Relaxed structures: Zr2CN

Films of Zr2CN with (10-10) faces were cut to different thicknesses. Each has the bulk's composition, and bare surfaces. Indices refer to the conventional cell of the ordered crystal (R-3m). On the cubic axes of the simpler crystal in which C and N aren't told apart, (10-10) is of the type {211}. The in-plane lattice was held at the bulk's, and all atoms relaxed.

Zr2CN (R-3m), relaxed in PBE (GPAW):
{"group": "R-3m", "cell": {"a": 3.284, "c": 16.11}, "sites": [["C", "3a", 0, 0, 0], ["N", "3b", 0, 0, 0.5], ["Zr", "6c", 0, 0, 0.2509]]}

The (10-10) surface of Zr2CN (R-3m), 3.8 Å film, relaxed in PBE (GPAW):
16
Lattice="3.2839 0 0 0 16.1104 0 0 0 15.844" pbc="T T F"
N 0 1.961 6.746
Zr 1.642 0.642 6.76
Zr 1.642 8.815 6.867
C 0 10.276 6.857
N 1.642 14.422 7.111
C 1.642 6.429 7.19
Zr 1.642 4.146 7.313
Zr 1.642 12.165 7.402
Zr 0 14.685 8.442
Zr 0 6.594 8.531
C 0 4.311 8.654
N 0 12.428 8.733
C 1.642 0.465 8.987
Zr 0 1.925 8.977
N 1.642 8.78 9.098
Zr 0 10.099 9.084

The (10-10) surface of Zr2CN (R-3m), 4.7 Å film, relaxed in PBE (GPAW):
20
Lattice="3.2839 0 0 0 16.1104 0 0 0 16.792" pbc="T T F"
N 1.642 14.036 6.037
Zr 1.642 9.057 6.651
Zr 0 15.052 6.902
C 0 10.478 6.982
Zr 1.642 2.296 7.209
C 1.642 4.528 7.242
Zr 1.642 12.271 7.15
Zr 0 5.846 7.503
N 0 13.455 8.227
C 1.642 0 8.396
N 1.642 8.055 8.396
N 0 2.656 8.566
Zr 0 10.265 9.289
C 1.642 11.582 9.55
Zr 1.642 3.84 9.642
Zr 1.642 13.814 9.584
C 0 5.632 9.81
Zr 0 1.059 9.89
Zr 1.642 7.053 10.141
N 1.642 2.075 10.755

The (10-10) surface of Zr2CN (R-3m), 5.7 Å film, relaxed in PBE (GPAW):
24
Lattice="3.2839 0 0 0 16.1104 0 0 0 17.74" pbc="T T F"
C 1.642 5.49 6.727
N 1.642 13.538 6.75
Zr 1.642 1.389 6.752
Zr 1.642 9.303 6.772
C 0 10.542 7.436
Zr 0 14.623 7.377
N 0 2.542 7.461
Zr 0 6.603 7.456
Zr 1.642 12.072 8.2
Zr 1.642 4.062 8.258
C 1.642 0.034 8.376
N 1.642 8.105 8.502
N 0 13.376 9.238
C 0 5.337 9.364
Zr 0 1.308 9.482
Zr 0 9.408 9.54
N 1.642 2.828 10.279
C 1.642 10.939 10.304
Zr 1.642 14.878 10.284
Zr 1.642 6.858 10.363
Zr 0 3.981 10.988
N 0 7.942 10.99
Zr 0 12.178 10.968
C 0 15.991 11.013
